Computed properties of In3Al2GaSb6 (C2)

This crystal was modelled from InGaAs2 (P-4m2; itself made from InAs by substitution) by replacing As by Sb, then replacing 66.7% of the Ga by Al in an ordered pattern.

The geometry is from PBEsol (VASP, 450 eV cutoff) under symmetry constraints. Values from the machine-learned potential PET-OMAD-S follow a separate relaxation.

Computing times, on virtual CPUs of a shared server
Method | k-points | One run
PBEsol (VASP) | 5×5×3 | 3 min on 4 CPUs
PET-OMAD-S | n/a | under 1 s on 1 CPU
One run is the wall time to compute the 12-atom cell from scratch, at fixed geometry with those k-points, plus any analysis of its bands, orbitals and charges, which differs between methods.

The crystal is monoclinic, C2 (No. 5), with a = 14.177 Å, b = 6.317 Å, c = 8.969 Å, β = 108.6°. Its sites are Al 4c (0.1664, 0.500, 0.832); Ga 2b (0, 0.999, 1/2); Sb 4c (0.1606, 0.248, 0.588), 4c (0.1721, 0.251, 0.078), 4c (0.4949, 0.251, 0.256); In 2a (0, 0.000, 0), 4c (0.3334, 0, 0.666). Al has 4 Sb at 2.69 Å; In has 4 Sb at 2.80 Å; Ga has 4 Sb at 2.67 Å.

Property | PBEsol | PET-OMAD-S
Band gap (eV) | 0.20 | n/a
Formation energy (eV/atom) | −0.083 | −0.088
Volume per atom (Å³) | 31.72 | 31.65
Bulk modulus (GPa) | n/a | 45

The PBEsol gap is so narrow that the bands may be crossed or inverted.

At 0 K, PET-OMAD-S finds no imaginary vibration in a supercell of 24 atoms.